Relaxed structures: ZrSi2

In ZrSi2, one Si atom in 24 was replaced by Ni, Ga or Ge. All runs used one cell of 36 atoms, in which the atoms and the lattice relaxed.

Ni substituting for Si in ZrSi2 (Fddd), 1 in 24, relaxed in PBE:
36
Lattice="0 -8.6631 0 -7.6656 0 4.5121 -7.6648 0 -4.5107" pbc="T T T"
Zr -8.943 -6.503 -2.255
Si -8.943 -3.505 -2.255
Zr -6.391 -2.164 -2.27
Si -8.943 -0.855 -2.255
Si -6.365 -7.867 -2.242
Zr -3.83 -6.502 -2.25
Si -6.393 -5.16 -2.248
Zr -11.494 -2.164 -2.239
Si -3.904 -0.852 -2.219
Zr -12.775 -8.661 0.001
Si -5.11 -7.428 0
Si -15.32 -7.32 0.004
Si -10.231 -7.32 -0.002
Si -12.775 -5.683 0.001
Si -7.661 -5.678 -0.005
Si -2.559 -5.678 0.006
Zr -10.217 -4.324 0.002
Zr -5.11 -4.302 0
Zr -0.003 -4.324 -0.001
Si -12.775 -2.988 0.001
Si -7.599 -2.948 0.034
Si -2.621 -2.948 -0.033
Si -10.238 -1.322 0.011
Ni -5.11 -1.259 0
Zr -7.663 -0.025 0.005
Zr -2.558 -0.025 -0.004
Si -3.855 -7.867 2.243
Si -3.828 -5.16 2.249
Si -6.316 -0.852 2.22
Si -8.943 -7.808 2.257
Zr -6.39 -6.502 2.251
Si -8.943 -5.137 2.257
Si -11.501 -3.499 2.251
Si -6.385 -3.499 2.262
Zr -8.943 -2.154 2.257
Si -7.648 -1.322 4.502

Ga substituting for Si in ZrSi2 (Fddd), 1 in 24, relaxed in PBE:
36
Lattice="0 -8.7066 0 -7.6781 0 4.5088 -7.6787 0 -4.5098" pbc="T T T"
Si -7.674 -7.353 -4.508
Zr -8.958 -6.539 -2.255
Zr -3.839 -6.525 -2.251
Si -6.406 -5.186 -2.262
Si -8.958 -3.522 -2.255
Zr -6.419 -2.187 -2.296
Si -8.958 -0.836 -2.255
Si -6.385 -7.911 -2.237
Si -11.511 -5.186 -2.249
Si -3.854 -3.514 -2.238
Zr -11.498 -2.187 -2.215
Zr -12.797 -8.699 -0.001
Zr -7.703 -8.692 0.003
Zr -2.535 -8.692 -0.004
Si -10.242 -7.353 -0.002
Si -5.119 -7.337 0
Si -12.797 -5.701 -0.001
Si -7.685 -5.699 -0.004
Si -2.553 -5.699 0.004
Zr -5.119 -4.403 0
Zr -10.237 -4.345 0.004
Si -12.797 -2.998 -0.001
Si -7.645 -2.99 -0.004
Si -2.593 -2.99 0.003
Ga -5.119 -1.383 0
Si -10.236 -1.343 0.013
Si -3.853 -7.911 2.236
Si -6.384 -3.514 2.238
Si -11.494 -0.82 2.224
Si -8.958 -7.871 2.254
Zr -6.399 -6.525 2.25
Si -8.958 -5.173 2.254
Zr -8.958 -2.188 2.254
Si -6.422 -0.82 2.284
Zr -7.679 -4.345 4.504
Si -7.68 -1.343 4.495

Ge substituting for Si in ZrSi2 (Fddd), 1 in 24, relaxed in PBE:
36
Lattice="0 -8.7091 0 -7.6778 0 4.5011 -7.6767 0 -4.4991" pbc="T T T"
Si -7.675 -7.359 -4.496
Zr -6.404 -2.182 -2.263
Si -6.397 -7.882 -2.248
Zr -8.957 -6.533 -2.249
Zr -3.838 -6.532 -2.25
Si -6.398 -5.186 -2.25
Si -8.957 -3.527 -2.249
Si -3.841 -3.524 -2.248
Zr -11.509 -2.182 -2.235
Si -8.957 -0.824 -2.249
Zr -12.795 -8.707 0.002
Zr -7.685 -8.702 0.003
Zr -2.551 -8.702 -0.002
Si -10.238 -7.359 -0.002
Si -5.118 -7.321 0.001
Si -12.795 -5.703 0.002
Si -7.679 -5.702 0.001
Si -2.558 -5.702 0
Zr -10.237 -4.354 0.002
Zr -5.118 -4.365 0.001
Zr 0.001 -4.354 0
Si -12.795 -3.007 0.002
Si -7.688 -3.022 -0.007
Si -2.548 -3.022 0.008
Si -10.229 -1.352 0
Ge -5.118 -1.367 0.001
Si -0.007 -1.352 0.001
Si -3.839 -7.882 2.25
Si -6.396 -3.524 2.249
Si -11.48 -0.818 2.215
Si -8.957 -7.876 2.251
Zr -6.398 -6.532 2.251
Si -8.957 -5.184 2.251
Si -3.838 -5.186 2.251
Zr -8.957 -2.184 2.251
Si -6.434 -0.818 2.287

Ge substituting for Si in ZrSi2 (Fddd), 1 in 24, relaxed in r2SCAN:
36
Lattice="0 -8.7049 0 -7.6692 0 4.487 -7.6679 0 -4.4849" pbc="T T T"
Si -7.667 -7.37 -4.482
Zr -6.396 -2.18 -2.254
Si -6.391 -7.863 -2.242
Zr -8.946 -6.53 -2.242
Zr -3.834 -6.529 -2.243
Si -6.39 -5.199 -2.242
Si -8.946 -3.51 -2.242
Si -3.836 -3.507 -2.241
Zr -11.497 -2.18 -2.23
Si -8.946 -0.838 -2.242
Zr -12.781 -8.703 0.002
Zr -7.675 -8.699 0.003
Zr -2.55 -8.699 -0.002
Si -10.226 -7.37 -0.001
Si -5.112 -7.33 0.001
Si -12.781 -5.685 0.002
Si -7.669 -5.685 0.001
Si -2.556 -5.685 0
Zr -10.225 -4.353 0.002
Zr -5.112 -4.359 0.001
Zr 0.001 -4.353 0
Si -12.781 -3.021 0.002
Si -7.68 -3.036 -0.006
Si -2.545 -3.036 0.008
Ge -5.112 -1.356 0.001
Si -10.218 -1.336 0
Si -0.007 -1.336 0.001
Si -8.947 -7.86 2.244
Si -3.834 -7.863 2.243
Zr -6.391 -6.529 2.244
Si -8.947 -5.197 2.244
Si -3.835 -5.199 2.243
Si -6.389 -3.507 2.242
Zr -8.947 -2.183 2.244
Si -11.468 -0.833 2.209
Si -6.426 -0.833 2.279
